Relaxed structures: LuBi

A uniaxial stress strained LuBi along [111]. Positive strain is tensile. The atoms and the rest of the lattice relaxed, so that the only stress is the imposed one.

LuBi (Fm-3m), relaxed in PBEsol+D3(BJ) (GPAW):
{"group": "Fm-3m", "cell": {"a": 6.042}, "sites": [["Bi", "4a", 0, 0, 0], ["Lu", "4b", 0, 0, 0.5]]}

LuBi (Fm-3m), -0.8% uniaxial strain along [111], relaxed in PBEsol (VASP):
{"group": "R-3m", "cell": {"a": 4.348, "c": 10.536}, "sites": [["Bi", "3a", 0, 0, 0], ["Lu", "3b", 0, 0, 0.5]]}

LuBi (Fm-3m), -0.8% uniaxial strain along [111], relaxed in PBEsol+D3(BJ) (GPAW):
{"group": "R-3m", "cell": {"a": 4.284, "c": 10.381}, "sites": [["Bi", "3a", 0, 0, 0], ["Lu", "3b", 0, 0, 0.5]]}

LuBi (Fm-3m), -0.8% uniaxial strain along [111], relaxed in WC (SIESTA):
{"group": "R-3m", "cell": {"a": 4.354, "c": 10.549}, "sites": [["Bi", "3a", 0, 0, 0], ["Lu", "3b", 0, 0, 0.5]]}

LuBi (Fm-3m), +0.8% uniaxial strain along [111], relaxed in PBEsol (VASP):
{"group": "R-3m", "cell": {"a": 4.325, "c": 10.706}, "sites": [["Bi", "3a", 0, 0, 0], ["Lu", "3b", 0, 0, 0.5]]}

LuBi (Fm-3m), +0.8% uniaxial strain along [111], relaxed in PBEsol+D3(BJ) (GPAW):
{"group": "R-3m", "cell": {"a": 4.261, "c": 10.548}, "sites": [["Bi", "3a", 0, 0, 0], ["Lu", "3b", 0, 0, 0.5]]}

LuBi (Fm-3m), +0.8% uniaxial strain along [111], relaxed in r2SCAN (GPAW):
{"group": "R-3m", "cell": {"a": 4.376, "c": 10.831}, "sites": [["Bi", "3a", 0, 0, 0], ["Lu", "3b", 0, 0, 0.5]]}

LuBi (Fm-3m), +0.8% uniaxial strain along [111], relaxed in WC (SIESTA):
{"group": "R-3m", "cell": {"a": 4.331, "c": 10.72}, "sites": [["Bi", "3a", 0, 0, 0], ["Lu", "3b", 0, 0, 0.5]]}

LuBi (Fm-3m), +1.6% uniaxial strain along [111], relaxed in PBEsol (VASP):
{"group": "R-3m", "cell": {"a": 4.314, "c": 10.791}, "sites": [["Bi", "3a", 0, 0, 0], ["Lu", "3b", 0, 0, 0.5]]}

LuBi (Fm-3m), +1.6% uniaxial strain along [111], relaxed in PBEsol+D3(BJ) (GPAW):
{"group": "R-3m", "cell": {"a": 4.25, "c": 10.632}, "sites": [["Bi", "3a", 0, 0, 0], ["Lu", "3b", 0, 0, 0.5]]}

LuBi (Fm-3m), +1.6% uniaxial strain along [111], relaxed in WC (SIESTA):
{"group": "R-3m", "cell": {"a": 4.32, "c": 10.805}, "sites": [["Bi", "3a", 0, 0, 0], ["Lu", "3b", 0, 0, 0.5]]}

LuBi (Fm-3m), +1.6% uniaxial strain along [111], other dimensions held, relaxed in PBEsol (VASP):
{"group": "R-3m", "cell": {"a": 4.336, "c": 10.791}, "sites": [["Bi", "3a", 0, 0, 0], ["Lu", "3b", 0, 0, 0.5]]}

LuBi (Fm-3m), +1.6% uniaxial strain along [111], other dimensions held, relaxed in PBEsol+D3(BJ) (GPAW):
{"group": "R-3m", "cell": {"a": 4.272, "c": 10.632}, "sites": [["Bi", "3a", 0, 0, 0], ["Lu", "3b", 0, 0, 0.5]]}

LuBi (Fm-3m), +1.6% uniaxial strain along [111], other dimensions held, relaxed in WC (SIESTA):
{"group": "R-3m", "cell": {"a": 4.342, "c": 10.805}, "sites": [["Bi", "3a", 0, 0, 0], ["Lu", "3b", 0, 0, 0.5]]}
